Computed properties of Ni2GaSi (P63/mmc)

Ni2GaSi was derived from Ni2GaAl (P63/mmc) by replacing Al by Si.

How was it computed?
r2SCAN: meta-GGA DFT (our DFT code), gave the structure
HSE06: hybrid DFT (our DFT code), at the r2SCAN geometry
PBEsol: plane-wave DFT (our DFT code), relaxed for itself
MACE-MPA-0: machine-learned potential, relaxed for itself

Computing times, on virtual CPUs of a shared AMD EPYC server
Method | k-points | One run
r2SCAN (our DFT code) | 11×11×5 | 31 s on 1 CPU
PBEsol (our DFT code) | 11×11×5 | 18 s on 1 CPU
SCAN (GPAW) | 11×11×5 | not given
HSE06 (our DFT code) | 9×9×4 | 61 s on 4 CPUs
HISS (our DFT code) | 9×9×4 | 47 s on 4 CPUs
MACE-MPA-0 | n/a | under 1 s on 1 CPU
PBEsol+DMFT (w2dynamics) | 14×14×8 | not given
One run is the wall time to compute the 8-atom cell from scratch, at fixed geometry with those k-points, plus any analysis of its bands, orbitals and charges, which differs between methods. DMFT's k-points and times are for primitive cells, which can have fewer atoms, and one run covers its bands and all the iterations of its loop.

The properties listed below are for a state with no moment on Ni. HSE06 tends to make a metal's bands too wide and its moments too large, so a GGA is often nearer to measurement. The density of states is a broadened average over interpolated bands, and can be 20% or more from the value at the Fermi level itself.

Where are the atoms?
The crystal is hexagonal (P63/mmc). Its primitive cell in POSCAR format:
Ni2GaSi
1.0
3.9765 0 0
-1.9883 3.4438 0
0 0 7.083
Si Ni Ga
2 4 2
Direct
0.3333 0.6667 0.25
0.6667 0.3333 0.75
0.3333 0.6667 0.5812
0.6667 0.3333 0.4188
0.6667 0.3333 0.0812
0.3333 0.6667 0.9188
0 0 0
0 0 0.5

What is known of its stability?
At 0 K, PBEsol finds it unstable, with imaginary vibration at the zone centre (down to 36i cm⁻¹).

What does the calculation predict?
Property | r2SCAN | HSE06 | PBEsol | MACE-MPA-0
Formation energy (eV/atom) | −0.320 | n/a | −0.406 | −0.350
Volume per atom (Å³) | 12.12 | n/a | 12.08 | 12.61
Bulk modulus (GPa) | n/a | n/a | 176 | 152
Density of states at E_F (states/eV per atom) | 0.30 | 0.23 | 0.32 | n/a
Shear modulus (GPa) | n/a | n/a | 35 | 31
Highest phonon at Γ (cm⁻¹) | n/a | n/a | 368 | 356

It has no band gap in r2SCAN. It has none in HSE06 or HISS either. VdW-DF2 in the program VASP disagrees on the formation energy, giving −0.075 eV/atom. Dynamical mean-field theory (PBEsol+DMFT in w2dynamics; U = 8.5 eV and J = 0.93 eV on Ni d) describes the paramagnet at 600 K. Such results depend on U and J. The paramagnet is a Fermi liquid. It has a mass enhancement of 1.2 and no large unscreened d moment.